Computed properties of Ga5AlN5As (Cm)

The starting structure is that of GaN (P6_3mc), with 1/6 of the Ga replaced by Al and 1/6 of the N replaced by As in one ordered arrangement.

Method
The geometry is from PBE (VASP, 520 eV cutoff) under symmetry constraints. Values from the machine-learned potential SevenNet-l3i5 follow a separate relaxation.

Computing times, on virtual CPUs of a shared server
Method | k-points | One run
PBE (VASP) | 10×10×4 | 2.1 min on 8 CPUs
r2SCAN (VASP) | 10×10×4 | 5.4 min on 6 CPUs
HSE06 (VASP) | 5×5×2 | 14 min on 16 CPUs
SevenNet-l3i5 | n/a | under 1 s on 1 CPU
One run is the wall time to compute the 12-atom cell from scratch, at fixed geometry with those k-points, plus any analysis of its bands, orbitals and charges, which differs between methods.

The density of states is a broadened average over interpolated bands, and can be 20% or more from the value at the Fermi level itself.

Structure
The crystal is monoclinic, Cm (No. 8), with a = 12.414 Å, b = 3.320 Å, c = 8.038 Å, β = 106.3°. Its sites are N 2a (0.8577, 0, 0.805), 2a (0.5122, 0, 0.169), 2a (0.9088, 0, 0.442), 2a (0.1780, 0, 0.488), 2a (0.5678, 0, 0.753); Al 2a (0.0884, 0, 0.247); Ga 2a (0.7258, 0, 0.894), 2a (0.4514, 0, 0.892), 2a (0.3995, 0, 0.301), 2a (0.0554, 0, 0.616), 2a (0.7787, 0, 0.547); As 2a (0.2264, 0, 0.096).

Properties
Method | Formation energy (eV/atom) | Volume per atom (Å³) | Bulk modulus (GPa) | Density of states within 0.4 eV of E_F (states/eV per atom)
PBE | −0.369 | 13.25 | n/a | 0.05
SevenNet-l3i5 | −0.373 | 13.12 | 132 | n/a

It has no band gap in PBE. Local-orbital PBEsol in the program SIESTA disagrees on the formation energy, giving −0.604 eV/atom.

Stability
At 0 K, SevenNet-l3i5 finds no imaginary vibration in a supercell of 24 atoms.